C6H4ClBi3 (P-1)

This crystal was modelled from C6H4ClN3 (P-1) by replacing N by Bi.

The geometry is from rVV10 (420 eV cutoff) under symmetry constraints. Single-point runs followed with the hybrid HSE06+D3(BJ). Values from the machine-learned potential PET-MAD-S 1.6+D3(BJ) follow a separate relaxation.

Computing times, on virtual CPUs of a shared AMD EPYC server
Method | k-points | One run
rVV10 | 5×5×4 | 2 min on 2 CPUs
r2SCAN+D3(BJ) | 5×5×4 | 74 s on 2 CPUs
HSE06+D3(BJ) | 3×3×2 | 62 s on 4 CPUs
HISS | 3×3×2 | 61 s on 4 CPUs
PET-MAD-S 1.6+D3(BJ) | n/a | under 1 s on 1 CPU
One run is the wall time to compute the 28-atom cell from scratch, at fixed geometry with those k-points, plus any analysis of its bands, orbitals and charges, which differs between methods.

An atom moved by 2.1 Å as the cell relaxed, so its bonds may not be those that it was built with. The cell's proportions changed by 43% as it relaxed. Spin-orbit coupling is left out of the properties listed below, though the crystal holds Bi. The formation energy's elemental references include diamond-cubic C.

Property | rVV10 | HSE06+D3(BJ) | PET-MAD-S 1.6+D3(BJ)
Band gap (eV) | 0.12 | 0.59 | n/a
Formation energy (eV/atom) | 0.493 | n/a | 0.543
Volume per atom (Å³) | 17.12 | n/a | 17.24
Bulk modulus (GPa) | n/a | n/a | 13

At 0 K, PET-MAD-S 1.6+D3(BJ) finds no imaginary vibration at the zone centre. In rVV10 it is unstable against its elements.

The crystal is triclinic, P-1 (No. 2), with a = 7.274 Å, b = 8.272 Å, c = 8.494 Å, α = 76.3°, β = 75.0°, γ = 87.4°. Its sites are H 2i (0.554, 0.055, 0.659), 2i (0.063, 0.404, 0.903), 2i (0.636, 0.059, 0.106), 2i (0.139, 0.764, 0.136); C 2i (0.378, 0.222, 0.524), 2i (0.537, 0.167, 0.565), 2i (0.665, 0.496, 0.240), 2i (0.782, 0.598, 0.110), 2i (0.590, 0.173, 0.028), 2i (0.289, 0.729, 0.100); Bi 2i (0.340, 0.477, 0.296), 2i (0.194, 0.680, 0.575), 2i (0.267, 0.206, 0.118); Cl 2i (0.157, 0.100, 0.641).